TiCrRu4Ir2 (Cmmm)

This crystal was derived from TiCrIr6 (P4/mmm) by replacing 66.7% of the Ir by Ru in an ordered pattern.

How was it computed?
Structure relaxed by r2SCAN in our DFT code. Relaxed separately: the hybrid HSE06 (our DFT code), PBEsol (our DFT code) and the machine-learned potential PET-OMat-S.

Computing times, on virtual CPUs of a shared AMD EPYC server
Method | k-points | One run
r2SCAN (our DFT code) | 7×7×9 | 88 s on 1 CPU
r2SCAN (VASP) | 7×7×9 | not given
PBEsol (our DFT code) | 7×7×9 | 50 s on 1 CPU
rMS-RPBEl (VASP) | 7×7×9 | not given
revTPSS (VASP) | 7×7×9 | not given
HSE06 (our DFT code) | 6×6×7 | 68 s on 4 CPUs
PET-OMat-S | n/a | under 1 s on 1 CPU
One run is the wall time to compute the 8-atom cell from scratch, at fixed geometry with those k-points, plus any analysis of its bands, orbitals and charges, which differs between methods.

The properties listed below are for a state with no moment on Cr. HSE06 tends to make a metal's bands too wide and its moments too large, so a GGA is often nearer to measurement. The density of states is a broadened average over interpolated bands, and can be 20% or more from the value at the Fermi level itself.

What does the calculation predict?
Property | r2SCAN | HSE06 | PBEsol | PET-OMat-S
Formation energy (eV/atom) | −0.202 | −0.096 | −0.218 | −0.212
Volume per atom (Å³) | 13.68 | 13.45 | 13.49 | 13.95
Bulk modulus (GPa) | n/a | n/a | 311 | 257
Density of states within 0.4 eV of E_F (states/eV per atom) | 0.94 | 0.71 | 0.97 | n/a
Shear modulus (GPa) | n/a | n/a | 165 | 142
Debye temperature from elasticity (K) | n/a | n/a | 484 | 451

It has no band gap in r2SCAN. It has none in HSE06 either.

What is known of its stability?
At 0 K, r2SCAN finds no imaginary vibration at the zone centre, though HSE06 finds it unstable, with imaginary vibration at the zone centre (down to 54i cm⁻¹). Its r2SCAN energy of mixing from TiCrIr6 and TiCrRu6 in the P4/mmm structure is −22 meV/atom.

Where are the atoms?
The crystal is orthorhombic (Cmmm). Its primitive cell in POSCAR format:
TiCrRu4Ir2
1.0
5.3878 0.0182 0
0.0182 5.3878 0
0 0 3.7705
Ti Cr Ru Ir
1 1 4 2
Direct
0 0 0
0.5 0.5 0
0 0.5 0
0.5 0 0
0.2584 0.2584 0.5
0.7416 0.7416 0.5
0.7427 0.2573 0.5
0.2573 0.7427 0.5